Relaxed structures: Ti2Sn2S5Te3

The amount of Cl in Ti2Sn2S5Te3 was varied, by putting it in place of one S atom (site 4 of 5) in cells of 24 and 12 atoms. In each cell the atoms and the lattice relaxed.

Cl substituting for S (site 4 of 5) in Ti2Sn2S5Te3 (Pm), 10% Cl, relaxed in PBE+D3(BJ) (VASP):
24
Lattice="-7.26 0 0 -3.63 6.5662 0.0036 3.63 0.0517 -12.2024" pbc="T T T"
S -3.63 6.341 -12.117
S -5.477 3.342 -12.039
S -1.783 3.342 -12.039
Sn -1.868 1.027 -10.809
Sn 1.868 1.027 -10.809
Ti 0 4.434 -10.771
Ti -3.63 4.329 -10.681
S -5.451 5.402 -9.372
S -1.809 5.402 -9.372
S -3.63 2.302 -9.331
Cl 0 2.398 -9.223
Te -5.435 3.752 -6.437
Te -1.825 3.752 -6.437
Te -7.26 6.482 -6.203
Te -3.63 6.505 -6.19
Sn -3.63 2.292 -4.542
Sn 0 2.315 -4.529
Ti -5.445 5.414 -4.236
Ti -1.815 5.414 -4.236
S -7.26 4.511 -3.025
S -3.63 4.494 -3.042
Te -5.442 1.044 -2.666
Te -1.818 1.044 -2.666
S -3.63 6.286 -0.011

Cl substituting for S (site 4 of 5) in Ti2Sn2S5Te3 (Pm), 20% Cl, relaxed in PBE+D3(BJ) (VASP):
12
Lattice="-3.6519 0 0 0 -6.6176 -0.02 0 -0.022 12.2389" pbc="T T T"
S -1.826 -3.316 0.218
Sn -1.826 -5.761 1.281
Ti 0 -2.275 1.488
S -1.826 -1.237 2.843
Cl 0 -4.253 2.975
Te -1.826 -2.832 5.799
Te 0 -0.064 6.045
Sn 0 -4.278 7.662
Ti -1.826 -1.153 7.985
S 0 -2.076 9.181
Te -1.826 -5.54 9.519
S 0 -0.426 12.219
